Computed properties of TiAgIn2 (P3m1)

TiAgIn2 was derived from TiAgAl2 (P3m1; itself made from Ti by substitution) by replacing Al by In.

Our DFT code relaxed the cell in r2SCAN, with our DFT code's soft PAW datasets, plane waves to 500 eV, Gaussian smearing of 0.1 eV. A copy was also relaxed with PBEsol (our DFT code).

Computing times, on virtual CPUs of a shared Intel Xeon (Granite Rapids) server
Method | k-points | One run
r2SCAN (our DFT code) | 14×14×4 | 2.1 min on 1 CPU
r2SCAN (VASP) | 14×14×4 | not given
PBEsol (our DFT code) | 14×14×4 | 64 s on 1 CPU
TPSS (VASP) | 14×14×4 | not given
One run is the wall time to compute the 4-atom cell from scratch, at fixed geometry with those k-points, plus any analysis of its bands, orbitals and charges, which differs between methods.

The plasma energy is the unscreened one, from the bands' slopes on the Fermi surface, which was sampled on a fine grid of its own, and not on the k-mesh. It is not the plasmon's energy, which is shifted by transitions between bands. Among metals that have been measured, Drude fits to optical data mostly come within 10% of such values for simple and noble metals. They are up to about 40% lower for transition metals and their compounds, and lower still for strongly correlated ones. The mean over directions is a root mean square, and can be far from the value in any one direction: here the values in the basal plane and along c differ by a factor of up to 2.2. The product ρλ of resistivity and mean free path follows from the Fermi surface alone, which was sampled on a fine grid of its own, and not on the k-mesh. It assumes one mean free path λ for all electrons, and gives neither ρ nor λ by itself. The smaller it is, the less resistivity a thin film's or wire's surfaces add. As a guide to real films it is rough: among metals that have been measured, fits to resistivity against thickness match it for some, and are larger for most, at times tenfold. The mean over directions is a harmonic one, and can be far from the value in any one direction: here the values in the basal plane and along c differ by a factor of up to 4.1.

Trigonal, P3m1 (No. 156), with a = 3.124 Å, c = 9.846 Å
In 1a (0, 0, 0.144), 1b (1/3, 2/3, 0.863)
Ti 1b (1/3, 2/3, 0.384)
Ag 1a (0, 0, 0.609)

Property | r2SCAN | PBEsol
Formation energy (eV/atom) | 0.096 | 0.088
Volume per atom (Å³) | 20.81 | 20.18
Drude plasma energy (mean over directions), in eV | 3.04 | 3.04
Resistivity times mean free path, ρλ (mean over directions), in 10⁻¹⁶ Ω m² | 22.2 | 20.9

It has no band gap in r2SCAN, and the states at the Fermi level are mainly Ti d.

At 0 K, PBEsol finds it unstable against strain. In r2SCAN it is unstable against its elements.